Orthorhombic Sr2HfTe4 from first principles

This crystal was derived from Sr2HfS4 (Pbam) by replacing S by Te.

How was it computed?
Our DFT code relaxed the cell in r2SCAN, with our DFT code's soft PAW datasets, plane waves to 500 eV, Gaussian smearing of 0.02 eV. That geometry also served for the hybrid HSE06 (VASP).

Computing times, on virtual CPUs of a shared AMD EPYC server
Method | k-points | One run
r2SCAN (our DFT code) | 4×2×7 | 1.7 min on 2 CPUs
LAK (VASP) | 4×2×7 | not given
TASK (VASP) | 4×2×7 | not given
HSE06 (VASP) | 2×1×4 | not given
DD-RSH-CAM (VASP) | 2×1×4 | not given
One run is the wall time to compute the 14-atom cell from scratch, at fixed geometry with those k-points, plus any analysis of its bands, orbitals and charges, which differs between methods. One run of DD-RSH-CAM (VASP) leaves out the run for its permittivity.

Spin-orbit coupling is left out of the properties listed below, though the crystal holds Te. For the thermal conductivity, force constants were fitted to randomly displaced supercells, with k-meshes of their own, for the phonons' Boltzmann equation with three-phonon, four-phonon and isotope scattering. The crystal is perfect, ordered and at its 0 K volume, and conduction and scattering by electrons are left out. With r2SCAN or PBEsol, half of about 90 measured crystals came within a fifth and nine in ten within a factor of 2, not counting the softest and most anharmonic, for which no value is given. Heat that tunnels between modes is added, by Wigner's formula. Where vibrations are sensitive to thermal motion, as here, PBEsol has typically come out a sixth too low.

Where are the atoms?
data_Sr2HfTe4
_symmetry_space_group_name_H-M 'Pbam'
_symmetry_Int_Tables_number 55
_cell_length_a 8.238
_cell_length_b 13.496
_cell_length_c 4.447
_cell_angle_alpha 90
_cell_angle_beta 90
_cell_angle_gamma 90
loop_
_atom_site_label
_atom_site_fract_x
_atom_site_fract_y
_atom_site_fract_z
Te1 0.2257 0.0498 0
Te2 0.3817 0.3004 0.5
Sr1 0.0949 0.3202 0
Hf1 0 0 0.5

What does the calculation predict?
Property | r2SCAN | HSE06
Band gap (eV) | 0.75 | 1.07
Formation energy (eV/atom) | −1.511 | n/a
Volume per atom (Å³) | 35.32 | n/a
Mean lattice thermal conductivity at 300 K (W/(m K)) | 1.10 | n/a

In r2SCAN the gap is direct; the valence edge is mainly Te p; the conduction edge is mainly Hf d. PBEsol in our DFT code disagrees on the band gap, giving 0.23 eV. Local-orbital rev-vdW-DF2 in the program CP2K disagrees on the band gap, giving 0.39 eV.

What is known of its stability?
At 0 K, r2SCAN finds no imaginary vibration at the zone centre, though PBEsol in our DFT code finds a vibration that is very soft or unstable.